Relaxed structures: WMoS2Se2

In WMoS2Se2, one Se atom in 8 was replaced by As, Sb or Te. All runs used one cell of 24 atoms, in which the atoms and the lattice relaxed.

As substituting for Se in WMoS2Se2 (P-6m2), 1 in 8, relaxed in r2SCAN+D3(BJ) (VASP):
{"group": "P3m1", "cell": {"a": 6.472, "c": 12.637}, "sites": [["As", "1a", 0, 0, 0.1401], ["Mo", "1a", 0, 0, 0.4991], ["Mo", "3d", 0.5, 0.0001, 0.499], ["S", "1b", "1/3", "2/3", 0.3778], ["S", "1b", "1/3", "2/3", 0.6203], ["S", "3d", 0.333, 0.1665, 0.3777], ["S", "3d", 0.3334, 0.1667, 0.6203], ["Se", "1a", 0, 0, 0.8641], ["Se", "3d", 0, 0.5, 0.8679], ["Se", "3d", 0.5005, 0.001, 0.1335], ["W", "1b", "1/3", "2/3", 0.0008], ["W", "3d", 0.3247, 0.1623, 0.0008]]}

As substituting for Se in WMoS2Se2 (P-6m2), 1 in 8, relaxed in rev-vdW-DF2 (VASP):
{"group": "P3m1", "cell": {"a": 6.466, "c": 12.674}, "sites": [["As", "1a", 0, 0, 0.1432], ["Mo", "1a", 0, 0, 0.4991], ["Mo", "3d", 0.5, 0.0001, 0.4991], ["S", "1b", "1/3", "2/3", 0.377], ["S", "1b", "1/3", "2/3", 0.6212], ["S", "3d", 0.3331, 0.1666, 0.3769], ["S", "3d", 0.3334, 0.1667, 0.6212], ["Se", "1a", 0, 0, 0.8624], ["Se", "3d", 0.5002, 0.0005, 0.135], ["Se", "3d", 0.5003, 0.0005, 0.866], ["W", "1b", "1/3", "2/3", 0.0005], ["W", "3d", 0.3252, 0.1626, 0.0005]]}

Sb substituting for Se in WMoS2Se2 (P-6m2), 1 in 8, spin-polarized, relaxed in r2SCAN+D3(BJ) (VASP):
{"group": "P3m1", "cell": {"a": 6.465, "c": 12.892}, "sites": [["Mo", "1a", 0, 0, 0.502], ["Mo", "3d", 0.0002, 0.5001, 0.5027], ["S", "1b", "1/3", "2/3", 0.3832], ["S", "1b", "1/3", "2/3", 0.6216], ["S", "3d", 0.3329, 0.1665, 0.6215], ["S", "3d", 0.3346, 0.1673, 0.3835], ["Sb", "1a", 0, 0, 0.1554], ["Se", "1a", 0, 0, 0.8625], ["Se", "3d", 0.0008, 0.5004, 0.1263], ["Se", "3d", 0.5002, 0.0004, 0.8645], ["W", "1b", "1/3", "2/3", 0.9958], ["W", "3d", 0.3274, 0.1637, 0.9947]]}

Sb substituting for Se in WMoS2Se2 (P-6m2), 1 in 8, spin-polarized, relaxed in rev-vdW-DF2 (VASP):
{"group": "P3m1", "cell": {"a": 6.467, "c": 12.903}, "sites": [["Mo", "1a", 0, 0, 0.5019], ["Mo", "3d", 0.0002, 0.5001, 0.5026], ["S", "1b", "1/3", "2/3", 0.3821], ["S", "1b", "1/3", "2/3", 0.6225], ["S", "3d", 0.3329, 0.1664, 0.6224], ["S", "3d", 0.3347, 0.1673, 0.3824], ["Sb", "1a", 0, 0, 0.1573], ["Se", "1a", 0, 0, 0.8608], ["Se", "3d", 0.0008, 0.5004, 0.128], ["Se", "3d", 0.5003, 0.0006, 0.8629], ["W", "1b", "1/3", "2/3", 0.9959], ["W", "3d", 0.3273, 0.1637, 0.9947]]}

Te substituting for Se in WMoS2Se2 (P-6m2), 1 in 8, relaxed in r2SCAN+D3(BJ) (VASP):
{"group": "P3m1", "cell": {"a": 6.492, "c": 12.8}, "sites": [["Mo", "1a", 0, 0, 0.5017], ["Mo", "3d", 0.0002, 0.5001, 0.5022], ["S", "1b", "1/3", "2/3", 0.3823], ["S", "1b", "1/3", "2/3", 0.6217], ["S", "3d", 0.333, 0.1665, 0.6216], ["S", "3d", 0.3344, 0.1672, 0.3826], ["Se", "1a", 0, 0, 0.8666], ["Se", "3d", 0.0001, 0.5001, 0.1282], ["Se", "3d", 0.001, 0.5005, 0.8643], ["Te", "1a", 0, 0, 0.1461], ["W", "1b", "1/3", "2/3", 0.9965], ["W", "3d", 0.3362, 0.1681, 0.9962]]}

Te substituting for Se in WMoS2Se2 (P-6m2), 1 in 8, relaxed in rev-vdW-DF2 (VASP):
{"group": "P3m1", "cell": {"a": 6.493, "c": 12.809}, "sites": [["Mo", "1a", 0, 0, 0.5016], ["Mo", "3d", 0.0002, 0.5001, 0.5021], ["S", "1b", "1/3", "2/3", 0.3812], ["S", "1b", "1/3", "2/3", 0.6227], ["S", "3d", 0.3329, 0.1665, 0.6226], ["S", "3d", 0.3345, 0.1673, 0.3816], ["Se", "1a", 0, 0, 0.8647], ["Se", "3d", 0, 0.5, 0.13], ["Se", "3d", 0.001, 0.5005, 0.8626], ["Te", "1a", 0, 0, 0.1479], ["W", "1b", "1/3", "2/3", 0.9966], ["W", "3d", 0.336, 0.168, 0.9962]]}
